Relaxed structures: Al2In2NPAs2

The Al and In atoms of Al2In2NPAs2 were arranged in different patterns on the sites that they share. All patterns used one cell of 16 atoms with 8 of these sites, and the atoms and the lattice relaxed.

Al2In2NPAs2 (Aem2), relaxed in r2SCAN (VASP):
{"group": "Aem2", "cell": {"a": 7.826, "b": 7.888, "c": 11.005}, "sites": [["Al", "4a", 0, 0, 0.0043], ["Al", "4c", 0.2848, 0.25, 0.7701], ["As", "8d", 0.2542, 0.0189, 0.6261], ["In", "4b", 0.5, 0, 0.4674], ["In", "4c", 0.2683, 0.25, 0.2593], ["N", "4c", 0.4861, 0.25, 0.8626], ["P", "4c", 0.0181, 0.25, 0.8841]]}

Al2In2NPAs2 (Aem2), relaxed in PBEsol (VASP):
{"group": "Aem2", "cell": {"a": 7.819, "b": 7.864, "c": 10.994}, "sites": [["Al", "4a", 0, 0, 0.0039], ["Al", "4c", 0.286, 0.25, 0.7712], ["As", "8d", 0.255, 0.0192, 0.626], ["In", "4b", 0.5, 0, 0.467], ["In", "4c", 0.2686, 0.25, 0.2593], ["N", "4c", 0.4881, 0.25, 0.8636], ["P", "4c", 0.0176, 0.25, 0.883]]}

Al2In2NPAs2 (C2), relaxed in r2SCAN (VASP):
{"group": "C2", "cell": {"a": 7.867, "b": 10.835, "c": 7.909, "beta": 90.41}, "sites": [["Al", "2a", 0, 0.9855, 0], ["Al", "2b", 0, 0.0368, 0.5], ["Al", "4c", 0.2431, 0.2271, 0.7085], ["As", "4c", 0.019, 0.3752, 0.7356], ["As", "4c", 0.0193, 0.8752, 0.2715], ["In", "2a", 0, 0.5046, 0], ["In", "2b", 0, 0.5349, 0.5], ["In", "4c", 0.2461, 0.2392, 0.2747], ["N", "4c", 0.2187, 0.1268, 0.5148], ["P", "4c", 0.2299, 0.1257, 0.9815]]}

Al2In2NPAs2 (C2), relaxed in PBEsol (VASP):
{"group": "C2", "cell": {"a": 7.845, "b": 10.813, "c": 7.898, "beta": 90.41}, "sites": [["Al", "2a", 0, 0.984, 0], ["Al", "2b", 0, 0.0373, 0.5], ["Al", "4c", 0.2441, 0.2259, 0.7081], ["As", "4c", 0.0187, 0.8747, 0.2726], ["As", "4c", 0.0203, 0.3759, 0.7357], ["In", "2a", 0, 0.506, 0], ["In", "2b", 0, 0.5361, 0.5], ["In", "4c", 0.245, 0.2392, 0.2754], ["N", "4c", 0.2197, 0.1261, 0.5134], ["P", "4c", 0.2288, 0.1265, 0.9825]]}

Al2In2NPAs2 (Amm2), relaxed in r2SCAN (VASP):
{"group": "Amm2", "cell": {"a": 7.822, "b": 7.898, "c": 11.048}, "sites": [["Al", "4c", 0.2868, 0, 0.0173], ["Al", "4d", 0, 0.2488, 0.2542], ["As", "8f", 0.2538, 0.2361, 0.8763], ["In", "4c", 0.2697, 0, 0.5112], ["In", "4e", 0.5, 0.2462, 0.7183], ["N", "2b", 0.5, 0, 0.1034], ["N", "2b", 0.5, 0, 0.6204], ["P", "2a", 0, 0, 0.129], ["P", "2a", 0, 0, 0.6399]]}

Al2In2NPAs2 (Amm2), relaxed in PBEsol (VASP):
{"group": "Amm2", "cell": {"a": 7.818, "b": 7.876, "c": 11.022}, "sites": [["Al", "4c", 0.287, 0, 0.0188], ["Al", "4d", 0, 0.2485, 0.2539], ["As", "8f", 0.2546, 0.2357, 0.8762], ["In", "4c", 0.2704, 0, 0.5111], ["In", "4e", 0.5, 0.2464, 0.7177], ["N", "2b", 0.5, 0, 0.1055], ["N", "2b", 0.5, 0, 0.6203], ["P", "2a", 0, 0, 0.1277], ["P", "2a", 0, 0, 0.6387]]}
